Relaxed structures: ThIr2

In ThIr2, every Ir atom was replaced by Co, Ni or Rh. Each began in the structure of ThIr2, and the atoms and the lattice relaxed within its symmetry.

ThIr2 (Fd-3m), relaxed in PBEsol (our DFT code):
{"group": "Fd-3m", "origin": 2, "cell": {"a": 7.617}, "sites": [["Ir", "16c", 0, 0, 0], ["Th", "8b", 0.125, 0.125, 0.625]]}

ThIr2 (Fd-3m), relaxed in AM05 (VASP):
{"group": "Fd-3m", "origin": 2, "cell": {"a": 7.605}, "sites": [["Ir", "16c", 0, 0, 0], ["Th", "8b", 0.125, 0.125, 0.625]]}

ThCo2 (Fd-3m), relaxed in r2SCAN (our DFT code):
{"group": "Fd-3m", "origin": 2, "cell": {"a": 7.173}, "sites": [["Co", "16c", 0, 0, 0], ["Th", "8b", 0.125, 0.125, 0.625]]}

ThNi2 (Fd-3m), relaxed in PBEsol (our DFT code):
{"group": "Fd-3m", "origin": 2, "cell": {"a": 7.215}, "sites": [["Ni", "16c", 0, 0, 0], ["Th", "8b", 0.125, 0.125, 0.625]]}

ThNi2 (Fd-3m), relaxed in AM05 (VASP):
{"group": "Fd-3m", "origin": 2, "cell": {"a": 7.208}, "sites": [["Ni", "16c", 0, 0, 0], ["Th", "8b", 0.125, 0.125, 0.625]]}

ThRh2 (Fd-3m), unstable to distortion according to a learned potential, relaxed in PBEsol (our DFT code):
{"group": "Fd-3m", "origin": 2, "cell": {"a": 7.552}, "sites": [["Rh", "16c", 0, 0, 0], ["Th", "8b", 0.125, 0.125, 0.625]]}

ThRh2 (Fd-3m), unstable to distortion according to a learned potential, relaxed in r2SCAN (our DFT code):
{"group": "Fd-3m", "origin": 2, "cell": {"a": 7.618}, "sites": [["Rh", "16c", 0, 0, 0], ["Th", "8b", 0.125, 0.125, 0.625]]}

ThNi2 (Fd-3m), held on the lattice of ThIr2, spin-polarized, relaxed in PBEsol (our DFT code):
{"group": "Fd-3m", "origin": 2, "cell": {"a": 7.617}, "sites": [["Ni", "16c", 0, 0, 0], ["Th", "8b", 0.125, 0.125, 0.625]]}

ThNi2 (Fd-3m), held on the lattice of ThIr2, spin-polarized, relaxed in r2SCAN (our DFT code):
{"group": "Fd-3m", "origin": 2, "cell": {"a": 7.674}, "sites": [["Ni", "16c", 0, 0, 0], ["Th", "8b", 0.125, 0.125, 0.625]]}
